Relaxed structures: PuF3

In PuF3, every Pu atom was replaced by Y or Gd. Each began in the structure of PuF3, and the atoms and the lattice relaxed within its symmetry.

PuF3 (P63/mmc), spin-polarized, unstable to distortion according to a learned potential, relaxed in PBEsol (our DFT code):
{"group": "P6_3/mmc", "cell": {"a": 4.07, "c": 7.11}, "sites": [["F", "2b", 0, 0, 0.25], ["F", "4f", "1/3", "2/3", 0.579], ["Pu", "2c", "1/3", "2/3", 0.25]]}

PuF3 (P63/mmc), spin-polarized, unstable to distortion according to a learned potential, relaxed in r2SCAN (VASP):
{"group": "P6_3/mmc", "cell": {"a": 4.097, "c": 7.161}, "sites": [["F", "2b", 0, 0, 0.25], ["F", "4f", "1/3", "2/3", 0.5793], ["Pu", "2c", "1/3", "2/3", 0.25]]}

YF3 (P63/mmc), unstable to distortion according to a learned potential, relaxed in PBEsol (our DFT code):
{"group": "P6_3/mmc", "cell": {"a": 3.902, "c": 6.909}, "sites": [["F", "2b", 0, 0, 0.25], ["F", "4f", "1/3", "2/3", 0.5773], ["Y", "2c", "1/3", "2/3", 0.25]]}

YF3 (P63/mmc), unstable to distortion according to a learned potential, relaxed in r2SCAN (VASP):
{"group": "P6_3/mmc", "cell": {"a": 3.92, "c": 6.933}, "sites": [["F", "2b", 0, 0, 0.25], ["F", "4f", "1/3", "2/3", 0.5773], ["Y", "2c", "1/3", "2/3", 0.25]]}

GdF3 (P63/mmc), spin-polarized, unstable to distortion according to a learned potential, relaxed in PBEsol (our DFT code):
{"group": "P6_3/mmc", "cell": {"a": 3.962, "c": 7.018}, "sites": [["F", "2b", 0, 0, 0.25], ["F", "4f", "1/3", "2/3", 0.5782], ["Gd", "2c", "1/3", "2/3", 0.25]]}

GdF3 (P63/mmc), spin-polarized, unstable to distortion according to a learned potential, relaxed in r2SCAN (VASP):
{"group": "P6_3/mmc", "cell": {"a": 3.979, "c": 7.05}, "sites": [["F", "2b", 0, 0, 0.25], ["F", "4f", "1/3", "2/3", 0.5785], ["Gd", "2c", "1/3", "2/3", 0.25]]}

YF3 (P63/mmc), held on the lattice of PuF3, relaxed in PBEsol (our DFT code):
{"group": "P6_3/mmc", "cell": {"a": 4.07, "c": 7.11}, "sites": [["F", "2b", 0, 0, 0.25], ["F", "4f", "1/3", "2/3", 0.5733], ["Y", "2c", "1/3", "2/3", 0.25]]}

YF3 (P63/mmc), held on the lattice of PuF3, relaxed in r2SCAN (VASP):
{"group": "P6_3/mmc", "cell": {"a": 4.097, "c": 7.162}, "sites": [["F", "2b", 0, 0, 0.25], ["F", "4f", "1/3", "2/3", 0.5733], ["Y", "2c", "1/3", "2/3", 0.25]]}
